Relaxed structures: LuTaO4

In LuTaO4, every Lu atom was replaced by Al, Sc or La. Each began in the structure of LuTaO4, and the atoms and the lattice relaxed within its symmetry.

LaTaO4 (P4/mmm), held on the lattice of LuTaO4, relaxed in PBEsol (VASP):
{"group": "P4/mmm", "cell": {"a": 3.528, "c": 5.226}, "sites": [["La", "1a", 0, 0, 0], ["O", "4i", 0, 0.5, 0.2842], ["Ta", "1d", 0.5, 0.5, 0.5]]}
